Relaxed structures: GeSi7C7Sn

The amount of As in GeSi7C7Sn was varied, by putting it in place of one C atom (site 4 of 7) in cells of 64 and 16 atoms. In each cell the atoms and the lattice relaxed.

GeSi7C7Sn (R3m), relaxed in r2SCAN:
{"group": "R3m", "cell": {"a": 3.195, "c": 65.124}, "sites": [["C", "3a", 0, 0, 0.0041], ["C", "3a", 0, 0, 0.1278], ["C", "3a", 0, 0, 0.2427], ["C", "3a", 0, 0, 0.3756], ["C", "3a", 0, 0, 0.4995], ["C", "3a", 0, 0, 0.7568], ["C", "3a", 0, 0, 0.8712], ["Ge", "3a", 0, 0, 0.6254], ["Si", "3a", 0, 0, 0.0335], ["Si", "3a", 0, 0, 0.1567], ["Si", "3a", 0, 0, 0.2715], ["Si", "3a", 0, 0, 0.5284], ["Si", "3a", 0, 0, 0.6621], ["Si", "3a", 0, 0, 0.7851], ["Si", "3a", 0, 0, 0.9001], ["Sn", "3a", 0, 0, 0.4095]]}

GeSi7C7Sn (R3m), relaxed in PBEsol:
{"group": "R3m", "cell": {"a": 3.186, "c": 65.219}, "sites": [["C", "3a", 0, 0, 0.0044], ["C", "3a", 0, 0, 0.1278], ["C", "3a", 0, 0, 0.2424], ["C", "3a", 0, 0, 0.3757], ["C", "3a", 0, 0, 0.4994], ["C", "3a", 0, 0, 0.7568], ["C", "3a", 0, 0, 0.871], ["Ge", "3a", 0, 0, 0.6256], ["Si", "3a", 0, 0, 0.0337], ["Si", "3a", 0, 0, 0.1567], ["Si", "3a", 0, 0, 0.2712], ["Si", "3a", 0, 0, 0.5283], ["Si", "3a", 0, 0, 0.6625], ["Si", "3a", 0, 0, 0.7851], ["Si", "3a", 0, 0, 0.8999], ["Sn", "3a", 0, 0, 0.4095]]}

GeSi7C7Sn (R3m), relaxed in HSE06:
{"group": "R3m", "cell": {"a": 3.185, "c": 65.097}, "sites": [["C", "3a", 0, 0, 0.0044], ["C", "3a", 0, 0, 0.1277], ["C", "3a", 0, 0, 0.2425], ["C", "3a", 0, 0, 0.3758], ["C", "3a", 0, 0, 0.4994], ["C", "3a", 0, 0, 0.7568], ["C", "3a", 0, 0, 0.871], ["Ge", "3a", 0, 0, 0.6255], ["Si", "3a", 0, 0, 0.0337], ["Si", "3a", 0, 0, 0.1567], ["Si", "3a", 0, 0, 0.2712], ["Si", "3a", 0, 0, 0.5283], ["Si", "3a", 0, 0, 0.6624], ["Si", "3a", 0, 0, 0.7851], ["Si", "3a", 0, 0, 0.8999], ["Sn", "3a", 0, 0, 0.4096]]}

As substituting for C (site 4 of 7) in GeSi7C7Sn (R3m), 3.57% As, relaxed in r2SCAN:
{"group": "R3m", "cell": {"a": 6.454, "c": 65.344}, "sites": [["As", "3a", 0, 0, 0.1273], ["C", "3a", 0, 0, 0.0037], ["C", "3a", 0, 0, 0.2432], ["C", "3a", 0, 0, 0.3737], ["C", "3a", 0, 0, 0.4999], ["C", "3a", 0, 0, 0.7567], ["C", "3a", 0, 0, 0.8725], ["C", "9b", 0.0003, 0.5002, 0.2434], ["C", "9b", 0.0007, 0.5003, 0.375], ["C", "9b", 0.005, 0.5025, 0.5008], ["C", "9b", 0.1671, 0.3342, 0.2053], ["C", "9b", 0.1673, 0.3345, 0.3367], ["C", "9b", 0.1675, 0.335, 0.4613], ["C", "9b", 0.1711, 0.3422, 0.0887], ["Ge", "3a", 0, 0, 0.625], ["Ge", "9b", 0.1669, 0.3337, 0.9584], ["Si", "3a", 0, 0, 0.033], ["Si", "3a", 0, 0, 0.1616], ["Si", "3a", 0, 0, 0.272], ["Si", "3a", 0, 0, 0.5291], ["Si", "3a", 0, 0, 0.6613], ["Si", "3a", 0, 0, 0.785], ["Si", "3a", 0, 0, 0.9012], ["Si", "9b", 0, 0.5, 0.1573], ["Si", "9b", 0.0003, 0.5002, 0.6616], ["Si", "9b", 0.0031, 0.5016, 0.5297], ["Si", "9b", 0.1668, 0.3337, 0.6055], ["Si", "9b", 0.167, 0.3339, 0.2342], ["Si", "9b", 0.1675, 0.3351, 0.3659], ["Si", "9b", 0.1906, 0.3813, 0.1165], ["Sn", "3a", 0, 0, 0.4067], ["Sn", "9b", 0.0009, 0.5004, 0.409]]}

As substituting for C (site 4 of 7) in GeSi7C7Sn (R3m), 3.57% As, relaxed in PBEsol:
{"group": "R3m", "cell": {"a": 6.418, "c": 65.656}, "sites": [["As", "3a", 0, 0, 0.8724], ["C", "3a", 0, 0, 0.1279], ["C", "3a", 0, 0, 0.2432], ["C", "3a", 0, 0, 0.5003], ["C", "3a", 0, 0, 0.6261], ["C", "3a", 0, 0, 0.7574], ["C", "3a", 0, 0, 0.9957], ["C", "9b", 0.0008, 0.5004, 0.1284], ["C", "9b", 0.0015, 0.5007, 0.8721], ["C", "9b", 0.0022, 0.5011, 0.9961], ["C", "9b", 0.0092, 0.5046, 0.2445], ["C", "9b", 0.1668, 0.3336, 0.0905], ["C", "9b", 0.167, 0.334, 0.9579], ["C", "9b", 0.1695, 0.339, 0.8328], ["Ge", "3a", 0, 0, 0.3755], ["Ge", "9b", 0.0052, 0.5026, 0.374], ["Si", "3a", 0, 0, 0.0993], ["Si", "3a", 0, 0, 0.215], ["Si", "3a", 0, 0, 0.3386], ["Si", "3a", 0, 0, 0.4712], ["Si", "3a", 0, 0, 0.7287], ["Si", "3a", 0, 0, 0.8383], ["Si", "3a", 0, 0, 0.9665], ["Si", "9b", 0.0012, 0.5006, 0.0996], ["Si", "9b", 0.0024, 0.5012, 0.9671], ["Si", "9b", 0.0124, 0.5062, 0.7286], ["Si", "9b", 0.0465, 0.5232, 0.2168], ["Si", "9b", 0.1667, 0.3334, 0.6709], ["Si", "9b", 0.1669, 0.3337, 0.1762], ["Si", "9b", 0.1684, 0.3367, 0.8039], ["Sn", "3a", 0, 0, 0.5934], ["Sn", "9b", 0.1673, 0.3345, 0.9242]]}

As substituting for C (site 4 of 7) in GeSi7C7Sn (R3m), 14.3% As, relaxed in r2SCAN:
16
Lattice="-3.2654 0 0 1.6327 -2.8279 0 1.6327 0.9426 22.691" pbc="T T T"
C 0 0 0.11
Si 0 0 2.021
C -1.633 -0.943 2.573
Sn -1.633 -0.943 4.783
C 0 -1.885 5.708
Si 0 -1.885 7.52
As 0 0 8.783
Si 0 0 11.23
C 1.633 -0.943 11.731
Si 1.633 -0.943 13.654
C 0 -1.885 14.229
Si 0 -1.885 16.119
C 0 0 16.703
Si 0 0 18.584
Ge 1.633 -0.943 19.859
Si 1.633 -0.943 22.248

As substituting for C (site 4 of 7) in GeSi7C7Sn (R3m), 14.3% As, relaxed in PBEsol:
16
Lattice="-3.2497 0 0 1.6249 -2.8144 0 1.6249 0.9381 22.7505" pbc="T T T"
C 0 0 0.117
Si 0 0 2.03
C -1.625 -0.938 2.58
Sn -1.625 -0.938 4.782
C 0 -1.876 5.713
Si 0 -1.876 7.527
As 0 0 8.824
Si 0 0 11.274
C 1.625 -0.938 11.766
Si 1.625 -0.938 13.692
C 0 -1.876 14.261
Si 0 -1.876 16.154
C 0 0 16.731
Si 0 0 18.612
Ge 1.625 -0.938 19.928
Si 1.625 -0.938 22.324

As substituting for C (site 4 of 7) in GeSi7C7Sn (R3m), 14.3% As, relaxed in HSE06:
16
Lattice="-3.2557 0 0 1.6278 -2.8195 0 1.6278 0.9398 22.6483" pbc="T T T"
C 0 0 0.117
Si 0 0 2.024
C -1.628 -0.94 2.579
Sn -1.628 -0.94 4.778
C 0 -1.88 5.691
Si 0 -1.88 7.504
As 0 0 8.774
Si 0 0 11.204
C 1.628 -0.94 11.704
Si 1.628 -0.94 13.623
C 0 -1.88 14.197
Si 0 -1.88 16.084
C 0 0 16.665
Si 0 0 18.543
Ge 1.628 -0.94 19.824
Si 1.628 -0.94 22.214
